Relaxed structures: N

In pure N at 4 GPa, every N atom was replaced by P or As. Each began in the structure of N, and the atoms and the lattice relaxed at 4 GPa within its symmetry.

N (P21), at 4 GPa, relaxed in vdW-DF-cx (Quantum ESPRESSO):
{"group": "P2_1", "cell": {"a": 3.178, "b": 6.045, "c": 3.496, "beta": 116.87}, "sites": [["N", "2a", 0.0958, 0.5112, 0.1929], ["N", "2a", 0.2266, 0.3852, 0.4507]]}

N (P21), at 4 GPa, relaxed in HSE06+D3(BJ) (VASP):
{"group": "P2_1", "cell": {"a": 3.166, "b": 5.964, "c": 3.476, "beta": 116.87}, "sites": [["N", "2a", 0.0955, 0.5111, 0.1931], ["N", "2a", 0.2282, 0.3853, 0.4528]]}

P (Immm), at 4 GPa, relaxed in r2SCAN+D3(BJ) (VASP):
{"group": "Immm", "cell": {"a": 3.366, "b": 3.39, "c": 4.834}, "sites": [["P", "4j", 0, 0.5, 0.2369]]}

P (Immm), at 4 GPa, relaxed in rev-vdW-DF2 (VASP):
{"group": "Immm", "cell": {"a": 3.409, "b": 3.45, "c": 4.892}, "sites": [["P", "4i", 0, 0, 0.2643]]}

P (Immm), at 4 GPa, relaxed in vdW-DF-cx (Quantum ESPRESSO):
{"group": "Immm", "cell": {"a": 3.4, "b": 3.424, "c": 4.866}, "sites": [["P", "4j", 0, 0.5, 0.2373]]}

P (Immm), at 4 GPa, relaxed in HSE06+D3(BJ) (VASP):
{"group": "Immm", "cell": {"a": 3.324, "b": 3.325, "c": 4.763}, "sites": [["P", "4j", 0, 0.5, 0.2374]]}

P (Immm), at 4 GPa, relaxed in optB88-vdW (SIESTA):
{"group": "Immm", "cell": {"a": 3.498, "b": 3.521, "c": 5.02}, "sites": [["P", "4j", 0, 0.5, 0.2274]]}
